Crystal record: Cs2Cd2Cl3I3 (P-4m2)

Cs2Cd2Cl3I3 was built from Cs2Pb2Cl3I3 (P-4m2; itself made from CsPbI3 by substitution) by replacing Pb by Cd.

The geometry is from PBE (our DFT code, 420 eV cutoff) under symmetry constraints. Single-point runs followed with the hybrid HSE06@PBE (GPAW). Values from the machine-learned potential PET-OMAD-S follow a separate relaxation.

Computing times, on virtual CPUs of a shared Intel Xeon (Granite Rapids) server
Method | k-points | One run
PBE (our DFT code) | 4×4×2 | 21 s on 1 CPU
HSE06@PBE (GPAW) | 2×2×1 | not given
PET-OMAD-S | n/a | under 1 s on 1 CPU
One run is the wall time to compute the 10-atom cell from scratch, at fixed geometry with those k-points, plus any analysis of its bands, orbitals and charges, which differs between methods.

A machine-learned potential finds that this structure, once disturbed, distorts and gains at least 43 meV per atom. Spin-orbit coupling is left out of the properties listed below, though the crystal holds I. The formation energy's elemental references include the I2 molecule.

Property | Method and value
Band gap (eV) | PBE gives 0.32, HSE06@PBE gives 1.07
Formation energy (eV/atom) | PBE gives −1.257, PET-OMAD-S gives −1.257
Volume per atom (Å³) | PBE gives 37.38, PET-OMAD-S gives 34.79
Harmonic-mean electron mass (m_e) | PBE gives 0.152
Harmonic-mean hole mass (m_e) | PBE gives 0.62
Highest TO phonon at Γ (cm⁻¹) | PBE gives 211, PET-OMAD-S gives 242

In PBE the gap is indirect; the valence edge is mainly I p; the conduction edge is mainly Cd s.

At 0 K, PBE finds it unstable, with imaginary vibration at the zone centre (down to 71i cm⁻¹).

The crystal is tetragonal (P-4m2). Its primitive cell in POSCAR format:
Cs2Cd2Cl3I3
1.0
5.7145 0 0
0 5.7145 0
0 0 11.4471
Cl I Cs Cd
3 3 2 2
Direct
0 0.5 0.7731
0 0 0
0.5 0 0.2269
0.5 0 0.7486
0 0.5 0.2514
0 0 0.5
0.5 0.5 0
0.5 0.5 0.5
0 0 0.7702
0 0 0.2298

Cd has 3 Cl at 2.63 to 2.86 and 3 I at 2.87 to 3.09 Å.